Relaxed structures: In6Se7

In In6Se7, every In atom was replaced by Al or Ga. Each began in the structure of In6Se7, and the atoms and the lattice relaxed within its symmetry.

Ga6Se7 (P21/m), relaxed in PBEsol (GPAW):
{"group": "P2_1/m", "cell": {"a": 8.789, "b": 3.827, "c": 16.6, "beta": 99.79}, "sites": [["Ga", "2e", 0.0155, 0.75, 0.5999], ["Ga", "2e", 0.0775, 0.75, 0.1328], ["Ga", "2e", 0.1753, 0.25, 0.8187], ["Ga", "2e", 0.334, 0.75, 0.4628], ["Ga", "2e", 0.3518, 0.25, 0.0493], ["Ga", "2e", 0.491, 0.75, 0.2705], ["Se", "2e", 0.1227, 0.75, 0.3431], ["Se", "2e", 0.1638, 0.75, 0.998], ["Se", "2e", 0.1731, 0.25, 0.5351], ["Se", "2e", 0.2326, 0.75, 0.7312], ["Se", "2e", 0.2528, 0.25, 0.1868], ["Se", "2e", 0.4414, 0.25, 0.907], ["Se", "2e", 0.4791, 0.25, 0.4056]]}

Al6Se7 (P21/m), held on the lattice of In6Se7, relaxed in PBEsol (GPAW):
{"group": "P2_1/m", "cell": {"a": 9.382, "b": 4.06, "c": 17.435, "beta": 100.55}, "sites": [["Al", "2e", 0.0678, 0.25, 0.3387], ["Al", "2e", 0.1073, 0.75, 0.1177], ["Al", "2e", 0.154, 0.25, 0.8438], ["Al", "2e", 0.3197, 0.75, 0.4585], ["Al", "2e", 0.365, 0.25, 0.04], ["Al", "2e", 0.4963, 0.75, 0.2982], ["Se", "2e", 0.1565, 0.25, 0.4785], ["Se", "2e", 0.166, 0.75, 0.7507], ["Se", "2e", 0.1886, 0.75, 0.9906], ["Se", "2e", 0.1974, 0.75, 0.3111], ["Se", "2e", 0.2657, 0.25, 0.1626], ["Se", "2e", 0.4348, 0.25, 0.9091], ["Se", "2e", 0.4962, 0.75, 0.5854]]}

Al6Se7 (P21/m), held on the lattice of In6Se7, relaxed in LDA (CP2K):
{"group": "P2_1/m", "cell": {"a": 9.329, "b": 4.037, "c": 17.322, "beta": 100.69}, "sites": [["Al", "2e", 0.0673, 0.25, 0.34], ["Al", "2e", 0.1055, 0.75, 0.1177], ["Al", "2e", 0.1542, 0.25, 0.8425], ["Al", "2e", 0.3161, 0.75, 0.4601], ["Al", "2e", 0.3644, 0.25, 0.0407], ["Al", "2e", 0.4991, 0.25, 0.6994], ["Se", "2e", 0.1545, 0.25, 0.4801], ["Se", "2e", 0.1667, 0.75, 0.7494], ["Se", "2e", 0.1881, 0.75, 0.9913], ["Se", "2e", 0.1982, 0.75, 0.3132], ["Se", "2e", 0.2634, 0.25, 0.1629], ["Se", "2e", 0.4341, 0.25, 0.9096], ["Se", "2e", 0.4955, 0.75, 0.5851]]}
